Relaxed structures: RuSn2

Biaxial strain was applied to RuSn2 in the (110) plane. Positive strain is tensile. The atoms and the rest of the lattice relaxed, so that the only stress is the imposed one.

RuSn2 (I4/mcm), relaxed in LDA (VASP):
{"group": "I4/mcm", "cell": {"a": 6.316, "c": 5.684}, "sites": [["Ru", "4a", 0, 0, 0.25], ["Sn", "8h", 0.163, 0.337, 0.5]]}

RuSn2 (I4/mcm), relaxed in BEEF-vdW (VASP):
{"group": "I4/mcm", "cell": {"a": 6.476, "c": 5.816}, "sites": [["Ru", "4a", 0, 0, 0.25], ["Sn", "8h", 0.1629, 0.3371, 0]]}

RuSn2 (I4/mcm), relaxed in optB88-vdW (CP2K):
{"group": "I4/mcm", "cell": {"a": 6.536, "c": 5.878}, "sites": [["Ru", "4a", 0, 0, 0.25], ["Sn", "8h", 0.1617, 0.3383, 0]]}

RuSn2 (I4/mcm), -2% biaxial strain in the (110) plane, relaxed in r2SCAN (our DFT code):
{"group": "Fmmm", "cell": {"a": 5.652, "b": 8.843, "c": 9.16}, "sites": [["Ru", "8f", 0.25, 0.25, 0.25], ["Sn", "8h", 0, 0.1638, 0], ["Sn", "8i", 0, 0, 0.3387]]}

RuSn2 (I4/mcm), -2% biaxial strain in the (110) plane, relaxed in PBEsol (our DFT code):
{"group": "Fmmm", "cell": {"a": 5.594, "b": 8.81, "c": 9.126}, "sites": [["Ru", "8f", 0.25, 0.25, 0.25], ["Sn", "8h", 0, 0.1632, 0], ["Sn", "8i", 0, 0, 0.3391]]}

RuSn2 (I4/mcm), -2% biaxial strain in the (110) plane, relaxed in BEEF-vdW (VASP):
{"group": "Fmmm", "cell": {"a": 5.7, "b": 8.976, "c": 9.291}, "sites": [["Ru", "8f", 0.25, 0.25, 0.25], ["Sn", "8h", 0, 0.1632, 0.5], ["Sn", "8i", 0, 0, 0.161]]}

RuSn2 (I4/mcm), -2% biaxial strain in the (110) plane, relaxed in HSE06 (our DFT code):
{"group": "Fmmm", "cell": {"a": 5.651, "b": 8.774, "c": 9.083}, "sites": [["Ru", "8f", 0.25, 0.25, 0.25], ["Sn", "8h", 0, 0.1645, 0.5], ["Sn", "8i", 0, 0, 0.1624]]}

RuSn2 (I4/mcm), -2% biaxial strain in the (110) plane, relaxed in HISS (our DFT code):
{"group": "Fmmm", "cell": {"a": 5.641, "b": 8.717, "c": 9.025}, "sites": [["Ru", "8f", 0.25, 0.25, 0.25], ["Sn", "8h", 0, 0.165, 0.5], ["Sn", "8i", 0, 0, 0.1628]]}

RuSn2 (I4/mcm), -2% biaxial strain in the (110) plane, relaxed in optB88-vdW (CP2K):
{"group": "Fmmm", "cell": {"a": 5.76, "b": 9.059, "c": 9.38}, "sites": [["Ru", "8f", 0.25, 0.25, 0.25], ["Sn", "8h", 0, 0.1618, 0], ["Sn", "8i", 0, 0, 0.3398]]}

RuSn2 (I4/mcm), -1% biaxial strain in the (110) plane, relaxed in r2SCAN (our DFT code):
{"group": "Fmmm", "cell": {"a": 5.709, "b": 8.934, "c": 9.091}, "sites": [["Ru", "8f", 0.25, 0.25, 0.25], ["Sn", "8h", 0, 0.1635, 0], ["Sn", "8i", 0, 0, 0.3377]]}

RuSn2 (I4/mcm), -1% biaxial strain in the (110) plane, relaxed in PBEsol (our DFT code):
{"group": "Fmmm", "cell": {"a": 5.651, "b": 8.9, "c": 9.057}, "sites": [["Ru", "8f", 0.25, 0.25, 0.25], ["Sn", "8h", 0, 0.163, 0], ["Sn", "8i", 0, 0, 0.3381]]}

RuSn2 (I4/mcm), -1% biaxial strain in the (110) plane, relaxed in BEEF-vdW (VASP):
{"group": "Fmmm", "cell": {"a": 5.758, "b": 9.067, "c": 9.224}, "sites": [["Ru", "8f", 0.25, 0.25, 0.25], ["Sn", "8h", 0, 0.163, 0.5], ["Sn", "8i", 0, 0, 0.1619]]}

RuSn2 (I4/mcm), -1% biaxial strain in the (110) plane, relaxed in HSE06 (our DFT code):
{"group": "Fmmm", "cell": {"a": 5.709, "b": 8.864, "c": 9.017}, "sites": [["Ru", "8f", 0.25, 0.25, 0.25], ["Sn", "8h", 0, 0.1644, 0], ["Sn", "8i", 0, 0, 0.3366]]}

RuSn2 (I4/mcm), -1% biaxial strain in the (110) plane, relaxed in HISS (our DFT code):
{"group": "Fmmm", "cell": {"a": 5.698, "b": 8.806, "c": 8.958}, "sites": [["Ru", "8f", 0.25, 0.25, 0.25], ["Sn", "8h", 0, 0.1649, 0.5], ["Sn", "8i", 0, 0, 0.1638]]}

RuSn2 (I4/mcm), -1% biaxial strain in the (110) plane, relaxed in optB88-vdW (CP2K):
{"group": "Fmmm", "cell": {"a": 5.818, "b": 9.151, "c": 9.31}, "sites": [["Ru", "8f", 0.25, 0.25, 0.25], ["Sn", "8h", 0, 0.1617, 0.5], ["Sn", "8i", 0, 0, 0.1609]]}

RuSn2 (I4/mcm), +1% biaxial strain in the (110) plane, relaxed in r2SCAN (our DFT code):
{"group": "Fmmm", "cell": {"a": 5.825, "b": 8.957, "c": 9.114}, "sites": [["Ru", "8f", 0.25, 0.25, 0.25], ["Sn", "8h", 0, 0.1644, 0], ["Sn", "8i", 0, 0, 0.3367]]}

RuSn2 (I4/mcm), +1% biaxial strain in the (110) plane, relaxed in PBEsol (our DFT code):
{"group": "Fmmm", "cell": {"a": 5.765, "b": 8.924, "c": 9.08}, "sites": [["Ru", "8f", 0.25, 0.25, 0.25], ["Sn", "8h", 0, 0.1639, 0], ["Sn", "8i", 0, 0, 0.3371]]}

RuSn2 (I4/mcm), +1% biaxial strain in the (110) plane, relaxed in BEEF-vdW (VASP):
{"group": "Fmmm", "cell": {"a": 5.874, "b": 9.093, "c": 9.25}, "sites": [["Ru", "8f", 0.25, 0.25, 0.25], ["Sn", "8h", 0, 0.1639, 0.5], ["Sn", "8i", 0, 0, 0.1629]]}

RuSn2 (I4/mcm), +1% biaxial strain in the (110) plane, relaxed in HSE06 (our DFT code):
{"group": "Fmmm", "cell": {"a": 5.824, "b": 8.892, "c": 9.043}, "sites": [["Ru", "8f", 0.25, 0.25, 0.25], ["Sn", "8h", 0, 0.1653, 0.5], ["Sn", "8i", 0, 0, 0.1643]]}

RuSn2 (I4/mcm), +1% biaxial strain in the (110) plane, relaxed in HISS (our DFT code):
{"group": "Fmmm", "cell": {"a": 5.813, "b": 8.834, "c": 8.984}, "sites": [["Ru", "8f", 0.25, 0.25, 0.25], ["Sn", "8h", 0, 0.1658, 0.5], ["Sn", "8i", 0, 0, 0.1648]]}

RuSn2 (I4/mcm), +1% biaxial strain in the (110) plane, relaxed in optB88-vdW (CP2K):
{"group": "Fmmm", "cell": {"a": 5.936, "b": 9.178, "c": 9.336}, "sites": [["Ru", "8f", 0.25, 0.25, 0.25], ["Sn", "8h", 0, 0.1625, 0], ["Sn", "8i", 0, 0, 0.3382]]}

RuSn2 (I4/mcm), +2% biaxial strain in the (110) plane, relaxed in r2SCAN (our DFT code):
{"group": "Fmmm", "cell": {"a": 5.882, "b": 8.889, "c": 9.204}, "sites": [["Ru", "8f", 0.25, 0.25, 0.25], ["Sn", "8h", 0, 0.1656, 0], ["Sn", "8i", 0, 0, 0.3366]]}

RuSn2 (I4/mcm), +2% biaxial strain in the (110) plane, relaxed in PBEsol (our DFT code):
{"group": "Fmmm", "cell": {"a": 5.822, "b": 8.856, "c": 9.17}, "sites": [["Ru", "8f", 0.25, 0.25, 0.25], ["Sn", "8h", 0, 0.165, 0], ["Sn", "8i", 0, 0, 0.337]]}

RuSn2 (I4/mcm), +2% biaxial strain in the (110) plane, relaxed in LDA (VASP):
{"group": "Fmmm", "cell": {"a": 5.798, "b": 8.795, "c": 9.111}, "sites": [["Ru", "8f", 0.25, 0.25, 0.25], ["Sn", "8h", 0, 0.1652, 0], ["Sn", "8i", 0, 0, 0.3368]]}

RuSn2 (I4/mcm), +2% biaxial strain in the (110) plane, relaxed in BEEF-vdW (VASP):
{"group": "Fmmm", "cell": {"a": 5.932, "b": 9.027, "c": 9.342}, "sites": [["Ru", "8f", 0.25, 0.25, 0.25], ["Sn", "8h", 0, 0.1651, 0.5], ["Sn", "8i", 0, 0, 0.1631]]}

RuSn2 (I4/mcm), +2% biaxial strain in the (110) plane, relaxed in r2SCAN+SOC (our DFT code):
{"group": "Fmmm", "cell": {"a": 5.881, "b": 8.889, "c": 9.205}, "sites": [["Ru", "8f", 0.25, 0.25, 0.25], ["Sn", "8h", 0, 0.1655, 0], ["Sn", "8i", 0, 0, 0.3367]]}

RuSn2 (I4/mcm), +2% biaxial strain in the (110) plane, relaxed in HSE06 (our DFT code):
{"group": "Fmmm", "cell": {"a": 5.882, "b": 8.832, "c": 9.133}, "sites": [["Ru", "8f", 0.25, 0.25, 0.25], ["Sn", "8h", 0, 0.1662, 0], ["Sn", "8i", 0, 0, 0.3357]]}

RuSn2 (I4/mcm), +2% biaxial strain in the (110) plane, relaxed in HISS (our DFT code):
{"group": "Fmmm", "cell": {"a": 5.871, "b": 8.775, "c": 9.073}, "sites": [["Ru", "8f", 0.25, 0.25, 0.25], ["Sn", "8h", 0, 0.1666, 0.5], ["Sn", "8i", 0, 0, 0.1647]]}

RuSn2 (I4/mcm), +2% biaxial strain in the (110) plane, relaxed in optB88-vdW (CP2K):
{"group": "Fmmm", "cell": {"a": 5.995, "b": 9.112, "c": 9.429}, "sites": [["Ru", "8f", 0.25, 0.25, 0.25], ["Sn", "8h", 0, 0.1634, 0], ["Sn", "8i", 0, 0, 0.3379]]}

RuSn2 (I4/mcm), +2% biaxial strain in the (110) plane, other dimensions held, relaxed in r2SCAN (our DFT code):
{"group": "Fmmm", "cell": {"a": 5.882, "b": 9.024, "c": 9.204}, "sites": [["Ru", "8f", 0.25, 0.25, 0.25], ["Sn", "8h", 0, 0.165, 0], ["Sn", "8i", 0, 0, 0.3361]]}

RuSn2 (I4/mcm), +2% biaxial strain in the (110) plane, other dimensions held, relaxed in PBEsol (our DFT code):
{"group": "Fmmm", "cell": {"a": 5.822, "b": 8.99, "c": 9.17}, "sites": [["Ru", "8f", 0.25, 0.25, 0.25], ["Sn", "8h", 0, 0.1645, 0], ["Sn", "8i", 0, 0, 0.3365]]}

RuSn2 (I4/mcm), +2% biaxial strain in the (110) plane, other dimensions held, relaxed in BEEF-vdW (VASP):
{"group": "Fmmm", "cell": {"a": 5.932, "b": 9.159, "c": 9.342}, "sites": [["Ru", "8f", 0.25, 0.25, 0.25], ["Sn", "8h", 0, 0.1646, 0.5], ["Sn", "8i", 0, 0, 0.1636]]}

RuSn2 (I4/mcm), +2% biaxial strain in the (110) plane, other dimensions held, relaxed in HSE06 (our DFT code):
{"group": "Fmmm", "cell": {"a": 5.882, "b": 8.953, "c": 9.133}, "sites": [["Ru", "8f", 0.25, 0.25, 0.25], ["Sn", "8h", 0, 0.166, 0], ["Sn", "8i", 0, 0, 0.335]]}

RuSn2 (I4/mcm), +2% biaxial strain in the (110) plane, other dimensions held, relaxed in HISS (our DFT code):
{"group": "Fmmm", "cell": {"a": 5.871, "b": 8.895, "c": 9.073}, "sites": [["Ru", "8f", 0.25, 0.25, 0.25], ["Sn", "8h", 0, 0.1665, 0.5], ["Sn", "8i", 0, 0, 0.1655]]}

RuSn2 (I4/mcm), +2% biaxial strain in the (110) plane, other dimensions held, relaxed in optB88-vdW (CP2K):
{"group": "Fmmm", "cell": {"a": 5.995, "b": 9.244, "c": 9.429}, "sites": [["Ru", "8f", 0.25, 0.25, 0.25], ["Sn", "8h", 0, 0.1631, 0], ["Sn", "8i", 0, 0, 0.3375]]}
